Relaxed structures: SiCO4

Biaxial strain was applied to SiCO4 in the (010) plane. Positive strain is tensile. Indices refer to the conventional cell of the ordered crystal (P2). The atoms and the rest of the lattice relaxed, so that the only stress is the imposed one.

SiCO4 (P2), -1.2% biaxial strain in the (010) plane, relaxed in PBEsol:
{"group": "P2", "cell": {"a": 4.892, "b": 4.412, "c": 7.84, "beta": 91.24}, "sites": [["C", "1a", 0, 0.5438, 0], ["C", "2e", 0.2938, 0.7227, 0.7576], ["O", "2e", 0.0636, 0.746, 0.8653], ["O", "2e", 0.1698, 0.2471, 0.3709], ["O", "2e", 0.2196, 0.3629, 0.0424], ["O", "2e", 0.2231, 0.8353, 0.6008], ["O", "2e", 0.3613, 0.4278, 0.734], ["O", "2e", 0.486, 0.8864, 0.174], ["Si", "1b", 0, 0.0429, 0.5], ["Si", "2e", 0.3715, 0.2284, 0.2129]]}

SiCO4 (P2), -2.4% biaxial strain in the (010) plane, relaxed in PBEsol:
{"group": "P2", "cell": {"a": 4.832, "b": 4.452, "c": 7.745, "beta": 91.24}, "sites": [["C", "1a", 0, 0.543, 0], ["C", "2e", 0.295, 0.7223, 0.7557], ["O", "2e", 0.059, 0.7419, 0.8623], ["O", "2e", 0.1649, 0.2475, 0.3679], ["O", "2e", 0.2236, 0.3633, 0.0386], ["O", "2e", 0.2288, 0.8368, 0.5974], ["O", "2e", 0.3636, 0.431, 0.7297], ["O", "2e", 0.4863, 0.8869, 0.172], ["Si", "1b", 0, 0.0436, 0.5], ["Si", "2e", 0.3738, 0.2269, 0.2113]]}

SiCO4 (P2), -3.6% biaxial strain in the (010) plane, relaxed in PBEsol:
{"group": "P2", "cell": {"a": 4.773, "b": 4.499, "c": 7.649, "beta": 91.24}, "sites": [["C", "1a", 0, 0.5418, 0], ["C", "2e", 0.2964, 0.7222, 0.7536], ["O", "2e", 0.0544, 0.7368, 0.8592], ["O", "2e", 0.1586, 0.2465, 0.364], ["O", "2e", 0.2275, 0.3634, 0.0345], ["O", "2e", 0.2345, 0.8383, 0.5937], ["O", "2e", 0.3679, 0.4356, 0.7246], ["O", "2e", 0.4874, 0.8885, 0.1702], ["Si", "1b", 0, 0.0439, 0.5], ["Si", "2e", 0.3763, 0.2259, 0.2097]]}

SiCO4 (P2), -3.6% biaxial strain in the (010) plane, other dimensions held, relaxed in PBEsol:
{"group": "P2", "cell": {"a": 4.773, "b": 4.378, "c": 7.649, "beta": 91.24}, "sites": [["C", "1a", 0, 0.5458, 0], ["C", "2e", 0.2939, 0.7191, 0.7531], ["O", "2e", 0.0562, 0.7468, 0.8603], ["O", "2e", 0.1631, 0.2604, 0.3667], ["O", "2e", 0.2266, 0.3627, 0.0355], ["O", "2e", 0.2339, 0.8393, 0.5935], ["O", "2e", 0.3552, 0.4218, 0.7265], ["O", "2e", 0.4811, 0.8769, 0.1722], ["Si", "1b", 0, 0.0516, 0.5], ["Si", "2e", 0.3751, 0.2245, 0.2106]]}
